Computed properties of Pt2PdRuSi4 (Pm)

This crystal was derived from Pt2PdNiSi4 (Pm; itself made from PtSi by substitution) by replacing Ni by Ru.

Method
The geometry is from PBE (Quantum ESPRESSO, 45 Ry cutoff) under symmetry constraints. Values from the machine-learned potential PET-OMat-S follow a separate relaxation.

Computing times, on virtual CPUs of a shared server
Method | k-points | One run
PBE (Quantum ESPRESSO) | 7×11×7 | 2.7 min on 8 CPUs
SCAN (VASP) | 7×11×7 | not given
PET-OMat-S | n/a | under 1 s on 1 CPU
One run is the wall time to compute the 8-atom cell from scratch, at fixed geometry with those k-points, plus any analysis of its bands, orbitals and charges, which differs between methods.

The density of states is a broadened average over interpolated bands, and can be 20% or more from the value at the Fermi level itself.

Structure
The crystal is monoclinic (Pm). Its primitive cell in POSCAR format:
Pt2PdRuSi4
1.0
5.5144 0 0.0265
0 3.5108 0
0.0278 0 6.1484
Si Ru Pd Pt
4 1 1 2
Direct
0.6691 0 0.0824
0.3331 0.5 0.9343
0.1969 0 0.4121
0.8105 0.5 0.5708
0.4974 0.5 0.3024
0.9977 0 0.8021
0.4987 0 0.6976
0.9966 0.5 0.1983

Stability
At 0 K, PET-OMat-S finds it unstable, with imaginary vibration in a supercell of 16 atoms (down to 29i cm⁻¹).

Properties
Property | PBE | PET-OMat-S
Formation energy (eV/atom) | −0.656 | −0.649
Volume per atom (Å³) | 14.88 | 14.87
Bulk modulus (GPa) | n/a | 176
Density of states at E_F (states/eV per atom) | 0.28 | n/a

It has no band gap in PBE.